Relaxed structures: LiMg2Pt

Biaxial strain was applied to LiMg2Pt in the (001) plane. Positive strain is tensile. The atoms and the rest of the lattice relaxed, so that the only stress is the imposed one.

LiMg2Pt (Fm-3m), relaxed in PBEsol (VASP):
{"group": "Fm-3m", "cell": {"a": 6.366}, "sites": [["Li", "4a", 0, 0, 0], ["Mg", "8c", 0.25, 0.25, 0.25], ["Pt", "4b", 0, 0, 0.5]]}

LiMg2Pt (Fm-3m), relaxed in revPBE (Quantum ESPRESSO):
{"group": "Fm-3m", "cell": {"a": 6.475}, "sites": [["Li", "4a", 0, 0, 0], ["Mg", "8c", 0.25, 0.25, 0.25], ["Pt", "4b", 0, 0, 0.5]]}

LiMg2Pt (Fm-3m), relaxed in r2SCAN (GPAW):
{"group": "Fm-3m", "cell": {"a": 6.395}, "sites": [["Li", "4a", 0, 0, 0], ["Mg", "8c", 0.25, 0.25, 0.25], ["Pt", "4b", 0, 0, 0.5]]}

LiMg2Pt (Fm-3m), relaxed in PBE (SIESTA):
{"group": "Fm-3m", "cell": {"a": 6.445}, "sites": [["Li", "4a", 0, 0, 0], ["Mg", "8c", 0.25, 0.25, 0.25], ["Pt", "4b", 0, 0, 0.5]]}

LiMg2Pt (Fm-3m), -1% biaxial strain in the (001) plane, relaxed in PBEsol (VASP):
{"group": "I4/mmm", "cell": {"a": 4.456, "c": 6.455}, "sites": [["Li", "2a", 0, 0, 0], ["Mg", "4d", 0, 0.5, 0.25], ["Pt", "2b", 0, 0, 0.5]]}

LiMg2Pt (Fm-3m), -1% biaxial strain in the (001) plane, relaxed in PBE (SIESTA):
{"group": "I4/mmm", "cell": {"a": 4.512, "c": 6.525}, "sites": [["Li", "2a", 0, 0, 0], ["Mg", "4d", 0, 0.5, 0.25], ["Pt", "2b", 0, 0, 0.5]]}

LiMg2Pt (Fm-3m), -0.5% biaxial strain in the (001) plane, relaxed in PBEsol (VASP):
{"group": "I4/mmm", "cell": {"a": 4.479, "c": 6.41}, "sites": [["Li", "2a", 0, 0, 0], ["Mg", "4d", 0, 0.5, 0.25], ["Pt", "2b", 0, 0, 0.5]]}

LiMg2Pt (Fm-3m), -0.5% biaxial strain in the (001) plane, relaxed in PBE (SIESTA):
{"group": "I4/mmm", "cell": {"a": 4.535, "c": 6.485}, "sites": [["Li", "2a", 0, 0, 0], ["Mg", "4d", 0, 0.5, 0.25], ["Pt", "2b", 0, 0, 0.5]]}

LiMg2Pt (Fm-3m), +0.5% biaxial strain in the (001) plane, relaxed in PBEsol (VASP):
{"group": "I4/mmm", "cell": {"a": 4.524, "c": 6.323}, "sites": [["Li", "2a", 0, 0, 0], ["Mg", "4d", 0, 0.5, 0.25], ["Pt", "2b", 0, 0, 0.5]]}

LiMg2Pt (Fm-3m), +0.5% biaxial strain in the (001) plane, relaxed in PBE (SIESTA):
{"group": "I4/mmm", "cell": {"a": 4.58, "c": 6.4}, "sites": [["Li", "2a", 0, 0, 0], ["Mg", "4d", 0, 0.5, 0.25], ["Pt", "2b", 0, 0, 0.5]]}

LiMg2Pt (Fm-3m), +1% biaxial strain in the (001) plane, relaxed in PBEsol (VASP):
{"group": "I4/mmm", "cell": {"a": 4.546, "c": 6.283}, "sites": [["Li", "2a", 0, 0, 0], ["Mg", "4d", 0, 0.5, 0.25], ["Pt", "2b", 0, 0, 0.5]]}

LiMg2Pt (Fm-3m), +1% biaxial strain in the (001) plane, relaxed in revPBE (Quantum ESPRESSO):
{"group": "I4/mmm", "cell": {"a": 4.625, "c": 6.394}, "sites": [["Li", "2a", 0, 0, 0], ["Mg", "4d", 0, 0.5, 0.25], ["Pt", "2b", 0, 0, 0.5]]}

LiMg2Pt (Fm-3m), +1% biaxial strain in the (001) plane, relaxed in r2SCAN (GPAW):
{"group": "I4/mmm", "cell": {"a": 4.567, "c": 6.314}, "sites": [["Li", "2a", 0, 0, 0], ["Mg", "4d", 0, 0.5, 0.25], ["Pt", "2b", 0, 0, 0.5]]}

LiMg2Pt (Fm-3m), +1% biaxial strain in the (001) plane, relaxed in PBE (SIESTA):
{"group": "I4/mmm", "cell": {"a": 4.603, "c": 6.363}, "sites": [["Li", "2a", 0, 0, 0], ["Mg", "4d", 0, 0.5, 0.25], ["Pt", "2b", 0, 0, 0.5]]}

LiMg2Pt (Fm-3m), +1% biaxial strain in the (001) plane, other dimensions held, relaxed in PBEsol (VASP):
{"group": "I4/mmm", "cell": {"a": 4.546, "c": 6.366}, "sites": [["Li", "2a", 0, 0, 0], ["Mg", "4d", 0, 0.5, 0.25], ["Pt", "2b", 0, 0, 0.5]]}

LiMg2Pt (Fm-3m), +1% biaxial strain in the (001) plane, other dimensions held, relaxed in PBE (SIESTA):
{"group": "I4/mmm", "cell": {"a": 4.603, "c": 6.446}, "sites": [["Li", "2a", 0, 0, 0], ["Mg", "4d", 0, 0.5, 0.25], ["Pt", "2b", 0, 0, 0.5]]}
